Computed properties of CGeSi14 (P-42m)

This crystal was derived from SnGeSi14 (P-42m; itself made from GeSi7 by substitution) by replacing Sn by C.

How was it computed?
Structure relaxed by PBE in a DFT program. Relaxed separately: the machine-learned potential MACE-MPA-0.

Computing times, on virtual CPUs of a shared Intel Xeon (Granite Rapids) server
Method | k-points | One run
PBE | 5×5×3 | 49 s on 1 CPU
MACE-MPA-0 | n/a | under 1 s on 1 CPU
One run is the wall time to compute the 16-atom cell from scratch, at fixed geometry with those k-points, plus any analysis of its bands, orbitals and charges, which differs between methods.

The formation energy's elemental references include diamond-cubic C.

Where are the atoms?
Tetragonal, P-42m (No. 111), with a = 5.350 Å, c = 10.665 Å
Si 4n (0.259, 0.741, 0.1334), 1d (1/2, 1/2, 0), 4m (0, 1/2, 0.2634), 4n (0.218, 0.218, 0.3929), 1b (1/2, 1/2, 1/2)
Ge 1a (0, 0, 0)
C 1c (0, 0, 1/2)

What is known of its stability?
At 0 K, PBE finds no imaginary vibration at the zone centre. In PBE it is unstable against its elements.

What does the calculation predict?
Property | Method and value
Band gap (eV) | PBE gives 0.10
Formation energy (eV/atom) | PBE gives 0.081, MACE-MPA-0 gives 0.096
Volume per atom (Å³) | PBE gives 19.08, MACE-MPA-0 gives 19.08
Bulk modulus (GPa) | PBE gives 95, MACE-MPA-0 gives 75
Shear modulus (GPa) | PBE gives 66, MACE-MPA-0 gives 43
Highest TO phonon at Γ (cm⁻¹) | PBE gives 603, MACE-MPA-0 gives 452

The tight-binding model GFN1-xTB disagrees on the volume per atom, giving 20.48 Å³.